Computed properties of Sr2Cu2MgO2S2 (I4/mmm)

Sr2Cu2MgO2S2 was derived from Sr2Cu2ZnO2S2 (I4/mmm) by replacing Zn by Mg.

Method
The geometry is from r2SCAN (our DFT code, 500 eV cutoff) under symmetry constraints. Single-point runs followed with the hybrid HSE06 (our DFT code). Values from PBEsol (Quantum ESPRESSO) and the machine-learned potential MACE-MPA-0 follow a separate relaxation.

Computing times, on virtual CPUs of a shared AMD EPYC server
Method | k-points | One run
r2SCAN (our DFT code) | 8×8×8 | 64 s on 1 CPU
r2SCAN (GPAW) | 8×8×8 | not given
PBEsol (Quantum ESPRESSO) | 8×8×8 | not given
MS2 (VASP) | 8×8×8 | not given
OFR2 (VASP) | 8×8×8 | not given
HISS (our DFT code) | 4×4×4 | 32 s on 2 CPUs
HSE06 (our DFT code) | 4×4×4 | 34 s on 2 CPUs
MACE-MPA-0 | n/a | under 1 s on 1 CPU
One run is the wall time to compute the 9-atom cell from scratch, at fixed geometry with those k-points, plus any analysis of its bands, orbitals and charges, which differs between methods.

The formation energy's elemental references include the S8 molecule.

Structure
data_Sr2Cu2MgO2S2
_symmetry_space_group_name_H-M 'I4/mmm'
_symmetry_Int_Tables_number 139
_cell_length_a 4
_cell_length_b 4
_cell_length_c 17.583
_cell_angle_alpha 90
_cell_angle_beta 90
_cell_angle_gamma 90
loop_
_atom_site_label
_atom_site_fract_x
_atom_site_fract_y
_atom_site_fract_z
O1 0 0.5 0
S1 0 0 0.173
Cu1 0 0.5 0.25
Mg1 0 0 0
Sr1 0 0 0.4084

Sr has 4 O at 2.57 Å; Mg has 4 O at 2.00 Å.

Stability
At 0 K, MACE-MPA-0 finds no imaginary vibration in a supercell of 36 atoms.

Properties
Property | Method and value
Band gap (eV) | r2SCAN gives 2.03, HSE06 gives 2.85, PBEsol gives 1.58
Formation energy (eV/atom) | r2SCAN gives −1.926, PBEsol gives −1.785, MACE-MPA-0 gives −1.757
Volume per atom (Å³) | r2SCAN gives 15.63, PBEsol gives 15.18, MACE-MPA-0 gives 16.20
Bulk modulus (GPa) | MACE-MPA-0 gives 76
Harmonic-mean electron mass (m_e) | r2SCAN gives 0.284, PBEsol gives 0.246

In r2SCAN the gap is direct; the valence edge is mainly S p and Cu d.